Triclinic MgInAlSeS3 from first principles

This crystal was built from MgInAlSe4 (I-4) by replacing 75% of the Se by S in an ordered pattern.

Method
r2SCAN: meta-GGA DFT (our DFT code), gave the structure
HSE06: hybrid DFT (our DFT code), at the r2SCAN geometry
PBEsol: plane-wave DFT (our DFT code), relaxed for itself

Computing times, on virtual CPUs of a shared AMD EPYC server
Method | k-points | One run
r2SCAN (our DFT code) | 6×6×6 | 2.3 min on 1 CPU
PBEsol (our DFT code) | 6×6×6 | 91 s on 1 CPU
HSE03 (our DFT code) | 4×4×4 | 98 s on 1 CPU
HSE06 (our DFT code) | 4×4×4 | 1.8 min on 1 CPU
One run is the wall time to compute the 7-atom cell from scratch, at fixed geometry with those k-points, plus any analysis of its bands, orbitals and charges, which differs between methods.

The formation energy's elemental references include the S8 molecule.

Properties
Property | Method and value
Band gap (eV) | r2SCAN gives 2.75, HSE06 gives 3.26, PBEsol gives 2.23
Formation energy (eV/atom) | r2SCAN gives −1.184, PBEsol gives −0.966
Volume per atom (Å³) | r2SCAN gives 24.93, PBEsol gives 24.32
Mean static permittivity | r2SCAN gives 7.6, PBEsol gives 8.4
Bulk modulus (GPa) | PBEsol gives 34
Harmonic-mean electron mass (m_e) | r2SCAN gives 0.294, PBEsol gives 0.256

In r2SCAN the gap is indirect; the valence edge is mainly Se p and S p. Local-orbital PBEsol in the program CP2K has no result, as its relaxation didn't settle in 14 steps.

Stability
At 0 K, r2SCAN finds no imaginary vibration at the zone centre.

Structure
Triclinic, P1 (No. 1), with a = 5.749 Å, b = 5.798 Å, c = 6.574 Å, α = 115.2°, β = 115.1°, γ = 90.8°
Mg (0.009, 0.999, 0.009)
Al (0.242, 0.743, 0.496)
S (0.368, 0.399, 0.273), (0.125, 0.631, 0.734), (0.898, 0.870, 0.273)
Se (0.611, 0.105, 0.714)
In (0.497, 0.502, 0.000)